Relaxed structures: HfTa3NbC5

Biaxial strain was applied to HfTa3NbC5 in the (001) plane. Positive strain is tensile. Indices refer to the conventional cell of the ordered crystal (Imm2). The atoms and the rest of the lattice relaxed, so that the only stress is the imposed one.

HfTa3NbC5 (Imm2), relaxed in PBE (VASP):
{"group": "Imm2", "cell": {"a": 3.187, "b": 4.51, "c": 15.942}, "sites": [["C", "2b", 0, 0.5, 0], ["C", "2b", 0, 0.5, 0.1989], ["C", "2b", 0, 0.5, 0.3982], ["C", "2b", 0, 0.5, 0.6027], ["C", "2b", 0, 0.5, 0.8001], ["Hf", "2a", 0, 0, 0.9999], ["Nb", "2a", 0, 0, 0.7984], ["Ta", "2a", 0, 0, 0.2021], ["Ta", "2a", 0, 0, 0.3982], ["Ta", "2a", 0, 0, 0.6014]]}

HfTa3NbC5 (Imm2), -1.5% biaxial strain in the (001) plane, relaxed in PBE (VASP):
{"group": "Imm2", "cell": {"a": 3.14, "b": 4.443, "c": 16.083}, "sites": [["C", "2b", 0, 0.5, 0], ["C", "2b", 0, 0.5, 0.199], ["C", "2b", 0, 0.5, 0.3982], ["C", "2b", 0, 0.5, 0.6027], ["C", "2b", 0, 0.5, 0.8001], ["Hf", "2a", 0, 0, 0.9999], ["Nb", "2a", 0, 0, 0.7985], ["Ta", "2a", 0, 0, 0.202], ["Ta", "2a", 0, 0, 0.3982], ["Ta", "2a", 0, 0, 0.6014]]}

HfTa3NbC5 (Imm2), -0.75% biaxial strain in the (001) plane, relaxed in PBE (VASP):
{"group": "Imm2", "cell": {"a": 3.164, "b": 4.476, "c": 16.011}, "sites": [["C", "2b", 0, 0.5, 0], ["C", "2b", 0, 0.5, 0.199], ["C", "2b", 0, 0.5, 0.3982], ["C", "2b", 0, 0.5, 0.6027], ["C", "2b", 0, 0.5, 0.8001], ["Hf", "2a", 0, 0, 0.9999], ["Nb", "2a", 0, 0, 0.7985], ["Ta", "2a", 0, 0, 0.2021], ["Ta", "2a", 0, 0, 0.3982], ["Ta", "2a", 0, 0, 0.6014]]}

HfTa3NbC5 (Imm2), +0.75% biaxial strain in the (001) plane, relaxed in PBE (VASP):
{"group": "Imm2", "cell": {"a": 3.211, "b": 4.544, "c": 15.876}, "sites": [["C", "2b", 0, 0.5, 0], ["C", "2b", 0, 0.5, 0.1989], ["C", "2b", 0, 0.5, 0.3982], ["C", "2b", 0, 0.5, 0.6028], ["C", "2b", 0, 0.5, 0.8002], ["Hf", "2a", 0, 0, 0.9999], ["Nb", "2a", 0, 0, 0.7984], ["Ta", "2a", 0, 0, 0.2021], ["Ta", "2a", 0, 0, 0.3982], ["Ta", "2a", 0, 0, 0.6014]]}

HfTa3NbC5 (Imm2), +1.5% biaxial strain in the (001) plane, relaxed in PBE (VASP):
{"group": "Imm2", "cell": {"a": 3.235, "b": 4.578, "c": 15.812}, "sites": [["C", "2b", 0, 0.5, 0], ["C", "2b", 0, 0.5, 0.1988], ["C", "2b", 0, 0.5, 0.3982], ["C", "2b", 0, 0.5, 0.6028], ["C", "2b", 0, 0.5, 0.8002], ["Hf", "2a", 0, 0, 0.9999], ["Nb", "2a", 0, 0, 0.7983], ["Ta", "2a", 0, 0, 0.2022], ["Ta", "2a", 0, 0, 0.3983], ["Ta", "2a", 0, 0, 0.6014]]}

HfTa3NbC5 (Imm2), +1.5% biaxial strain in the (001) plane, other dimensions held, relaxed in PBE (VASP):
{"group": "Imm2", "cell": {"a": 3.235, "b": 4.578, "c": 15.942}, "sites": [["C", "2b", 0, 0.5, 0], ["C", "2b", 0, 0.5, 0.1988], ["C", "2b", 0, 0.5, 0.3982], ["C", "2b", 0, 0.5, 0.6029], ["C", "2b", 0, 0.5, 0.8002], ["Hf", "2a", 0, 0, 0.9999], ["Nb", "2a", 0, 0, 0.7983], ["Ta", "2a", 0, 0, 0.2022], ["Ta", "2a", 0, 0, 0.3981], ["Ta", "2a", 0, 0, 0.6015]]}
